Relaxed structures: YHfSb

One point defect at a time was put into YHfSb: Hf vacancy; Y-on-Hf antisite; H interstitial. The perfect cell has 24 atoms. Its lattice was held, and the atoms relaxed.

A neutral Hf vacancy in YHfSb (P4/nmm), 24-atom cell, relaxed in r2SCAN:
{"group": "I-4m2", "cell": {"a": 8.572, "c": 16.35}, "sites": [["Hf", "2b", 0, 0, 0.5], ["Hf", "4f", 0, 0.5, 0.0011], ["Hf", "8g", 0.2407, 0.2407, 0], ["Sb", "8i", 0, 0.251, 0.1324], ["Sb", "8i", 0, 0.2516, 0.6295], ["Y", "8i", 0, 0.247, 0.8253], ["Y", "8i", 0, 0.25, 0.326]]}

A neutral Hf vacancy in YHfSb (P4/nmm), 24-atom cell, relaxed in PBEsol:
{"group": "I-4m2", "cell": {"a": 8.47, "c": 16.198}, "sites": [["Hf", "2b", 0, 0, 0.5], ["Hf", "4f", 0, 0.5, 0.0024], ["Hf", "8g", 0.2377, 0.2377, 0], ["Sb", "8i", 0, 0.2509, 0.1339], ["Sb", "8i", 0, 0.2521, 0.6284], ["Y", "8i", 0, 0.2479, 0.8241], ["Y", "8i", 0, 0.249, 0.3259]]}

A neutral Y-on-Hf antisite in YHfSb (P4/nmm), 24-atom cell, relaxed in r2SCAN:
{"group": "I-4m2", "cell": {"a": 8.572, "c": 16.35}, "sites": [["Hf", "2b", 0, 0, 0.5], ["Hf", "4f", 0, 0.5, 0.5017], ["Hf", "8g", 0.2425, 0.2425, 0.5], ["Sb", "8i", 0, 0.2494, 0.6331], ["Sb", "8i", 0, 0.2552, 0.1319], ["Y", "2a", 0, 0, 0], ["Y", "8i", 0, 0.2496, 0.3241], ["Y", "8i", 0, 0.2509, 0.8251]]}

A neutral Y-on-Hf antisite in YHfSb (P4/nmm), 24-atom cell, relaxed in PBEsol:
{"group": "I-4m2", "cell": {"a": 8.47, "c": 16.198}, "sites": [["Hf", "2a", 0, 0, 0], ["Hf", "4f", 0, 0.5, 0.0018], ["Hf", "8g", 0.2429, 0.2429, 0], ["Sb", "8i", 0, 0.2497, 0.1332], ["Sb", "8i", 0, 0.2554, 0.6319], ["Y", "2b", 0, 0, 0.5], ["Y", "8i", 0, 0.2494, 0.8234], ["Y", "8i", 0, 0.2504, 0.3245]]}

A neutral H interstitial in YHfSb (P4/nmm), 24-atom cell, relaxed in r2SCAN:
{"group": "I4mm", "cell": {"a": 8.572, "c": 16.35}, "sites": [["H", "2a", 0, 0, 0.5269], ["Hf", "8d", 0, 0.2484, 0.4881], ["Hf", "8d", 0, 0.2518, 0.9891], ["Sb", "2a", 0, 0, 0.3529], ["Sb", "2a", 0, 0, 0.8599], ["Sb", "4b", 0, 0.5, 0.3578], ["Sb", "8c", 0.2494, 0.2494, 0.6194], ["Y", "2a", 0, 0, 0.1617], ["Y", "2a", 0, 0, 0.6675], ["Y", "4b", 0, 0.5, 0.1639], ["Y", "8c", 0.249, 0.249, 0.8129]]}

A neutral H interstitial in YHfSb (P4/nmm), 24-atom cell, relaxed in PBEsol:
{"group": "I4mm", "cell": {"a": 8.47, "c": 16.198}, "sites": [["H", "2a", 0, 0, 0.5272], ["Hf", "8d", 0, 0.2487, 0.4881], ["Hf", "8d", 0, 0.2518, 0.989], ["Sb", "2a", 0, 0, 0.3531], ["Sb", "2a", 0, 0, 0.8597], ["Sb", "4b", 0, 0.5, 0.3575], ["Sb", "8c", 0.2495, 0.2495, 0.6196], ["Y", "2a", 0, 0, 0.1623], ["Y", "2a", 0, 0, 0.6677], ["Y", "4b", 0, 0.5, 0.1644], ["Y", "8c", 0.2491, 0.2491, 0.8124]]}
